Ba2CuFe2O5 (Immm)

The starting structure is that of Sr2Cu3O5 (Immm), with the Cu on one of its sites replaced by Fe, and Sr replaced by Ba.

VASP relaxed the atoms and the lattice in PBE+U, with PBE PAW potentials (O, Fe_pv, Cu, Ba_sv_GW), a 520 eV cutoff, Gaussian smearing of 0.05 eV, U = 5.3 eV on Fe d and 4×4×4 k-points along the computed cell's own vectors. r2SCAN was run once at that geometry, with no U, from the same starting spins. The spins are collinear and spin–orbit coupling is left out, so no moment has an orbital part. An atom's moment is the part within a sphere round it, so the atoms' moments needn't add up to the cell's. In a test, such moments on V to Ni lay typically 0.2 to 0.4 μB from measured ordered moments. In a test, a search of spin orders like the one below ended with antiparallel spins for three in four known antiferromagnets, and with parallel ones for seven in eight ferromagnets.

Computing times, on virtual CPUs of a shared Intel Xeon server
Method | k-points | Work | Runs | Total CPU time
PBE+U (VASP) | 4×4×4 | 1 cell of 20 atoms, relaxed | 9 | 6.1 h
r2SCAN (VASP) | 4×4×4 | 1 cell of 20 atoms, fixed geometry | 1 | 2 h
A total includes any relaxation, mostly from another method's geometry, and further runs for band edges, spin states, other properties or references, whose cells and meshes can differ.

A machine-learned potential finds that the relaxed structure, once disturbed, distorts and gains about 8 meV per atom or more. The PBE+U formation energy is against the pure elements, each relaxed by the same method but with no U on Fe. It includes the fitted corrections of Wang et al. (2021) that the Materials Project uses: −0.687 eV for each O and −2.256 eV for each Fe. In a test on known compounds, such values lay typically 0.05 eV per atom from measured enthalpies, and over 0.18 in one case of ten. It doesn't show whether the crystal is stable against other compounds.

The crystal is orthorhombic (Immm). Its 20-atom cell in fractional coordinates:
a, b, c = 5.641, 5.641, 9.737 Å; α, β, γ = 87.44°, 106.84°, 98.88°
O 0.1036 0 0.2072
O 0.8964 0 0.7928
O 0.75 0.25 0
O 0.5216 0.25 0.5433
O 0.4784 0.75 0.4567
O 0.6036 0.5 0.2072
O 0.3964 0.5 0.7928
O 0.25 0.75 0
O 0.0216 0.75 0.5433
O 0.9784 0.25 0.4567
Fe 0.7879 0 0.5757
Fe 0.2121 0 0.4243
Fe 0.2879 0.5 0.5757
Fe 0.7121 0.5 0.4243
Cu 0 0 0
Cu 0.5 0.5 0
Ba 0.394 0 0.788
Ba 0.606 0 0.212
Ba 0.894 0.5 0.788
Ba 0.106 0.5 0.212

Spin moments in μB, in the same order of atoms:
PBE+U: 0.01 0.01 0.00 0.00 0.00 −0.01 −0.01 0.00 0.00 0.00 3.66 3.66 −3.66 −3.66 −0.24 0.24 0.00 0.00 0.00 0.00
r2SCAN: 0.11 0.11 0.00 0.00 0.00 −0.11 −0.11 0.00 0.00 0.00 3.61 3.61 −3.61 −3.61 −0.10 0.10 0.00 0.00 0.00 0.00

Net spin moment of the 20-atom cell: PBE+U gives 0.00 μB, r2SCAN gives 0.00 μB
Formation energy: PBE+U gives −1.973 eV/atom
Volume: PBE+U gives 14.65 Å³ per atom

In PBE+U the state given has antiparallel spins that cancel, and a gap at the computed k-points. Its spins started with sizes of 5 μB on Fe. The cell was doubled to hold this order. The crystal was first relaxed from a start with parallel spins, and two other patterns of signs were then tried at that geometry. The lower lay 28 meV per atom of Fe below the first state, so it was relaxed in its turn and is the one given. The first had parallel spins, with a net moment of 15.50 μB for this cell. An order that wasn't tried may lie lower. The relaxation kept the symmetry of the atoms and their starting spins. Any distortions of under 0.02 Å were then averaged out.